RuAgCo2Al4 (I4/mmm)

This crystal was modelled from RuRhCo2Al4 (I4/mmm; itself made from RuCoAl2 by substitution) by replacing Rh by Ag.

How was it computed?
Structure relaxed by r2SCAN in our DFT code. Relaxed separately: the hybrid HSE06 (our DFT code) and PBEsol (our DFT code).

Computing times, on virtual CPUs of a shared AMD EPYC server
Method | k-points | One run
r2SCAN (our DFT code) | 10×10×10 | 65 s on 1 CPU
r2SCAN (VASP) | 10×10×10 | not given
PBEsol (our DFT code) | 10×10×10 | 47 s on 1 CPU
r2SCAN (our DFT code, second run) | 10×10×10 | 2 min on 2 CPUs
HSE06 (our DFT code) | 8×8×8 | 2.1 min on 6 CPUs
HSE12s (our DFT code) | 8×8×8 | 2.2 min on 6 CPUs
RPA@r2SCAN (VASP) | n/a | not given
PBEsol+DMFT (w2dynamics) | 10×10×10 | not given
One run is the wall time to compute the 8-atom cell from scratch, at fixed geometry with those k-points, plus any analysis of its bands, orbitals and charges, which differs between methods. The RPA's time for a cell covers about twenty starts of its program, on the primitive cell and several k-meshes, which count as one run. DMFT's k-points and times are for primitive cells, which can have fewer atoms, and one run covers its bands and all the iterations of its loop.

The properties listed below are for a state with no moment on Co. HSE06 tends to make a metal's bands too wide and its moments too large, so a GGA is often nearer to measurement. The density of states is a broadened average over interpolated bands, and can be 20% or more from the value at the Fermi level itself.

What does the calculation predict?
Property | r2SCAN | HSE06 | PBEsol
Formation energy (eV/atom) | −0.438 | −0.423 | −0.478
Volume per atom (Å³) | 12.84 | 12.74 | 12.77
Bulk modulus (GPa) | 180 | 181 | 179
Density of states at E_F (states/eV per atom) | 0.34 | 0.18 | 0.41
Shear modulus (GPa) | 102 | 109 | 95

It has no band gap in r2SCAN, and the states at the Fermi level are mainly Co d and Ru d. It has none in HSE06 or HSE12s either. Local-orbital BLYP in the program SIESTA disagrees on the volume per atom, giving 13.88 Å³. Dynamical mean-field theory (PBEsol+DMFT in w2dynamics; U = 7.3 eV and J = 0.88 eV on Co d; U = 4.7 eV and J = 0.62 eV on Ru d) describes the paramagnet at 600 K. Such results depend on U and J. The paramagnet is a Fermi liquid. It has a mass enhancement of 1.3 and no large unscreened d moment.

What is known of its stability?
At 0 K, PBEsol finds no imaginary vibration at the zone centre. The RPA's numerical error is about 5 meV per atom in a crystal with a clear gap and 15 in one without, or at times three times that, so it doesn't resolve smaller differences. Its formation energies count from magnetic elements whose own energies can be 0.1 to 0.2 eV per atom off. In RPA@r2SCAN (VASP), at the r2SCAN geometry, this crystal's formation energy from the elements is −0.414 eV/atom.

Where are the atoms?
The crystal is tetragonal (I4/mmm). Its primitive cell in JSON:
{"lattice_angstrom": [[0.0, -4.0061, 0.0], [-4.0061, 0.0, 0.0], [2.003, -2.003, -6.3989]], "species": ["Al", "Al", "Al", "Al", "Co", "Co", "Ru", "Ag"], "fractional": [[0.1377, 0.3623, 0.7246], [0.8623, 0.6377, 0.2754], [0.6377, 0.8623, 0.7246], [0.3623, 0.1377, 0.2754], [0.2565, 0.7435, 0.4869], [0.7435, 0.2565, 0.5131], [0.5, 0.5, 0.0], [0.0, 0.0, 0.0]]}